Relaxed structures: YSc2Ni3

Films of YSc2Ni3 with (110) faces were cut to different thicknesses. Each has the bulk's composition, and bare surfaces. The in-plane lattice was held at the bulk's, and all atoms relaxed.

YSc2Ni3 (P4/mmm), relaxed in PBEsol:
{"group": "P4/mmm", "cell": {"a": 3.191, "c": 9.594}, "sites": [["Ni", "1d", 0.5, 0.5, 0.5], ["Ni", "2h", 0.5, 0.5, 0.1909], ["Sc", "2g", 0, 0, 0.3403], ["Y", "1a", 0, 0, 0]]}

The (110) surface of YSc2Ni3 (P4/mmm), 4.5 Å film, relaxed in r2SCAN:
12
Lattice="9.6924 0 0 0 4.5478 0 0 0 15.2562" pbc="T T F"
Y 0 2.274 6.326
Sc 3.293 2.274 6.46
Sc 6.4 2.274 6.46
Ni 1.773 0 6.905
Ni 4.846 0 6.86
Ni 7.919 0 6.905
Ni 1.773 2.274 8.352
Ni 4.846 2.274 8.396
Ni 7.919 2.274 8.352
Sc 3.293 0 8.797
Sc 6.4 0 8.797
Y 0 0 8.93

The (110) surface of YSc2Ni3 (P4/mmm), 4.5 Å film, relaxed in PBEsol:
12
Lattice="9.5941 0 0 0 4.5122 0 0 0 15.2562" pbc="T T F"
Y 0 2.256 6.333
Sc 3.256 2.256 6.462
Sc 6.338 2.256 6.462
Ni 1.744 0 6.906
Ni 4.797 0 6.867
Ni 7.85 0 6.906
Ni 1.744 2.256 8.35
Ni 7.85 2.256 8.35
Ni 4.797 2.256 8.389
Sc 3.256 0 8.794
Sc 6.338 0 8.794
Y 0 0 8.924

The (110) surface of YSc2Ni3 (P4/mmm), 6.8 Å film, relaxed in r2SCAN:
18
Lattice="9.6924 0 0 0 4.5478 0 0 0 17.5124" pbc="T T F"
Y 0 2.274 6.259
Sc 3.274 2.274 6.551
Sc 6.419 2.274 6.551
Ni 1.811 0 6.719
Ni 4.846 0 6.75
Ni 7.882 0 6.719
Y 0 0 8.756
Sc 3.286 0 8.756
Sc 6.407 0 8.756
Ni 1.775 2.274 8.756
Ni 4.846 2.274 8.756
Ni 7.917 2.274 8.756
Ni 1.811 0 10.793
Ni 4.846 0 10.763
Ni 7.882 0 10.793
Sc 3.274 2.274 10.961
Sc 6.419 2.274 10.961
Y 0 2.274 11.253

The (110) surface of YSc2Ni3 (P4/mmm), 6.8 Å film, relaxed in PBEsol:
18
Lattice="9.5941 0 0 0 4.5122 0 0 0 17.5124" pbc="T T F"
Y 0 2.256 6.288
Sc 3.241 2.256 6.566
Sc 6.353 2.256 6.566
Ni 1.783 0 6.732
Ni 7.811 0 6.732
Ni 4.797 0 6.758
Y 0 0 8.756
Sc 3.251 0 8.756
Sc 6.343 0 8.756
Ni 1.749 2.256 8.756
Ni 4.797 2.256 8.756
Ni 7.845 2.256 8.756
Ni 1.783 0 10.781
Ni 4.797 0 10.754
Ni 7.811 0 10.781
Sc 3.241 2.256 10.946
Sc 6.353 2.256 10.946
Y 0 2.256 11.224

The (110) surface of YSc2Ni3 (P4/mmm), 9.0 Å film, relaxed in r2SCAN:
24
Lattice="9.6924 0 0 0 4.5478 0 0 0 19.7685" pbc="T T F"
Y 0 2.274 6.234
Sc 3.289 2.274 6.512
Sc 6.404 2.274 6.512
Ni 1.835 0 6.759
Ni 4.846 0 6.826
Ni 7.857 0 6.759
Ni 1.791 2.274 8.569
Ni 7.902 2.274 8.569
Y 0 0 8.729
Ni 4.846 2.274 8.662
Sc 3.278 0 8.817
Sc 6.414 0 8.817
Y 0 2.274 11.04
Sc 3.278 2.274 10.952
Sc 6.414 2.274 10.952
Ni 4.846 0 11.107
Ni 1.791 0 11.2
Ni 7.902 0 11.2
Ni 4.846 2.274 12.943
Ni 1.835 2.274 13.009
Ni 7.857 2.274 13.009
Sc 3.289 0 13.257
Sc 6.404 0 13.257
Y 0 0 13.534

The (110) surface of YSc2Ni3 (P4/mmm), 9.0 Å film, relaxed in PBEsol:
24
Lattice="9.5941 0 0 0 4.5122 0 0 0 19.7685" pbc="T T F"
Y 0 2.256 6.266
Sc 3.257 2.256 6.523
Sc 6.337 2.256 6.523
Ni 1.807 0 6.781
Ni 4.797 0 6.843
Ni 7.787 0 6.781
Ni 1.764 2.256 8.544
Ni 7.83 2.256 8.544
Y 0 0 8.746
Ni 4.797 2.256 8.652
Sc 3.242 0 8.828
Sc 6.352 0 8.828
Sc 3.242 2.256 10.941
Sc 6.352 2.256 10.941
Y 0 2.256 11.022
Ni 4.797 0 11.117
Ni 1.764 0 11.224
Ni 7.83 0 11.224
Ni 4.797 2.256 12.925
Ni 1.807 2.256 12.988
Ni 7.787 2.256 12.988
Sc 3.257 0 13.246
Sc 6.337 0 13.246
Y 0 0 13.502
